KCd2InTeSe3 (Cm)

KCd2InTeSe3 was built from KHg2InSe4 (I222) by replacing Hg by Cd, then replacing 25% of the Se by Te in an ordered pattern.

How was it computed?
The DFT code relaxed the cell in r2SCAN, with the DFT code's soft PAW datasets, plane waves to 500 eV, Gaussian smearing of 0.02 eV. A copy was also relaxed with the hybrid HSE06 and PBEsol.

Computing times, on virtual CPUs of a shared Intel Xeon server
Method | k-points | One run
r2SCAN | 5×5×5 | 4.6 min on 1 CPU
PBEsol | 5×5×5 | 2.3 min on 1 CPU
r2SCAN+D3(BJ)-ATM | 5×5×5 | 2.1 min on 1 CPU
HSE06 | 3×3×3 | 96 s on 2 CPUs
One run is the wall time to compute the 8-atom cell from scratch, at fixed geometry with those k-points, plus any analysis of its bands, orbitals and charges, which differs between methods. Semilocal runs correct the energies, forces and stresses of HSE06 for a coarse k-mesh, and a single run's time leaves them out.

An atom moved by 0.9 Å as the cell relaxed, so its bonds may not be those that it was built with. Spin-orbit coupling is left out of the properties listed below, though the crystal holds Te. The HSE06 k-mesh is coarse, which can put its gap about 0.05 eV off.

Where are the atoms?
Monoclinic, Cm (No. 8), with a = 9.158 Å, b = 9.918 Å, c = 7.138 Å, β = 126.5°
K 2a (0.996, 0, 0.096)
Te 2a (0.125, 0, 0.734)
Se 2a (0.575, 0, 0.693), 4b (0.145, 0.287, 0.251)
In 2a (0.501, 0, 0.991)
Cd 4b (0.006, 0.257, 0.491)

What does the calculation predict?
Band gap (eV): r2SCAN gives 1.15, HSE06 gives 1.57, PBEsol gives 0.71
Formation energy (eV/atom): r2SCAN gives −0.801, HSE06 gives −0.779, PBEsol gives −0.594
Volume per atom (Å³): r2SCAN gives 32.57, HSE06 gives 33.15, PBEsol gives 31.35
Bulk modulus (GPa): PBEsol gives 20
Harmonic-mean electron mass (m_e): r2SCAN gives 0.148, PBEsol gives 0.114
Harmonic-mean hole mass (m_e): r2SCAN gives 0.41, PBEsol gives 0.29

In r2SCAN the gap is direct; the valence edge is mainly Se p and Te p.

What is known of its stability?
At 0 K, r2SCAN finds no imaginary vibration at the zone centre, though the machine-learned potential MACE-MPA-0 finds a vibration that is very soft or unstable.